Relaxed structures: FeCoPtNi

Films of FeCoPtNi with (110) faces were cut to different thicknesses. Each has the bulk's composition, and bare surfaces. The in-plane lattice was held at the bulk's, and all atoms relaxed.

FeCoPtNi (P4mm), spin-polarized, relaxed in LDA (VASP):
{"group": "P4mm", "cell": {"a": 2.582, "c": 6.983}, "sites": [["Co", "1a", 0, 0, 0.5184], ["Fe", "1a", 0, 0, 0.9816], ["Ni", "1b", 0.5, 0.5, 0.7473], ["Pt", "1b", 0.5, 0.5, 0.2527]]}

The (110) surface of FeCoPtNi (P4mm), 3.7 Å film, spin-polarized, relaxed in LDA (VASP):
8
Lattice="6.9831 0 0 0 3.651 0 0 0 14.8256" pbc="T T F"
Pt 5.294 0 6.458
Fe 0.089 1.826 6.538
Ni 1.68 0 6.627
Co 3.411 1.826 6.719
Co 3.411 0 8.107
Ni 1.68 1.826 8.198
Fe 0.089 0 8.287
Pt 5.294 1.826 8.367

The (110) surface of FeCoPtNi (P4mm), 5.5 Å film, spin-polarized, relaxed in LDA (VASP):
12
Lattice="6.9831 0 0 0 3.651 0 0 0 16.6511" pbc="T T F"
Pt 5.222 0 6.434
Fe 0.135 1.826 6.552
Co 3.362 1.826 6.603
Ni 1.755 0 6.713
Fe 0.066 0 8.326
Co 3.418 0 8.326
Ni 1.756 1.826 8.326
Pt 5.238 1.826 8.326
Ni 1.755 0 9.938
Co 3.362 1.826 10.048
Fe 0.135 1.826 10.099
Pt 5.222 0 10.218

The (110) surface of FeCoPtNi (P4mm), 7.3 Å film, spin-polarized, relaxed in LDA (VASP):
16
Lattice="6.9831 0 0 0 3.651 0 0 0 18.4767" pbc="T T F"
Pt 5.223 0 6.424
Fe 0.169 1.826 6.594
Co 3.328 1.826 6.643
Ni 1.738 0 6.732
Fe 0.083 0 8.329
Co 3.412 0 8.267
Pt 5.234 1.826 8.284
Ni 1.764 1.826 8.406
Ni 1.764 0 10.071
Fe 0.083 1.826 10.148
Pt 5.234 0 10.193
Co 3.412 1.826 10.21
Ni 1.738 1.826 11.745
Co 3.328 0 11.834
Fe 0.169 0 11.883
Pt 5.223 1.826 12.053
